Trigonal IrNi7Si4 from first principles

The starting structure is that of Ni2Si (P6_3/mmc), with 1/8 of the Ni replaced by Ir in one ordered arrangement.

VASP relaxed the cell in PBE, with PBE PAW potentials (Si, Ni, Ir), a 450 eV cutoff, Gaussian smearing of 0.1 eV. A copy was also relaxed with the machine-learned potential PET-OMat-S.

Computing times, on virtual CPUs of a shared server
Method | k-points | One run
PBE (VASP) | 10×10×3 | 2.8 min on 1 CPU
r2SCAN+rVV10 (VASP) | 10×10×3 | 6.5 min on 4 CPUs
PET-OMat-S | n/a | under 1 s on 1 CPU
One run is the wall time to compute the 12-atom cell from scratch, at fixed geometry with those k-points, plus any analysis of its bands, orbitals and charges, which differs between methods.

A machine-learned potential finds that this structure, once disturbed, distorts and gains at least 54 meV per atom. The density of states is a broadened average over interpolated bands, and can be 20% or more from the value at the Fermi level itself. The properties listed below are for a state with no moment on Ni.

Trigonal, P-3m1 (No. 164), with a = 3.931 Å, c = 10.179 Å
Si 2d (1/3, 2/3, 0.1202), 2d (2/3, 1/3, 0.3740)
Ni 2d (2/3, 1/3, 0.1234), 1a (0, 0, 0), 2c (0, 0, 0.2420), 2d (1/3, 2/3, 0.3574)
Ir 1b (0, 0, 1/2)

Property | PBE | PET-OMat-S
Formation energy (eV/atom) | −0.503 | −0.496
Volume per atom (Å³) | 11.35 | 11.29
Bulk modulus (GPa) | n/a | 216
Density of states within 0.4 eV of E_F (states/eV per atom) | 0.52 | n/a

It has no band gap in PBE, and the states at the Fermi level are mainly Ni d. The tight-binding model GFN1-xTB has no result, as it relaxes the crystal to another structure.

At 0 K, PET-OMat-S finds it unstable, with imaginary vibration in a supercell of 48 atoms (down to 59i cm⁻¹).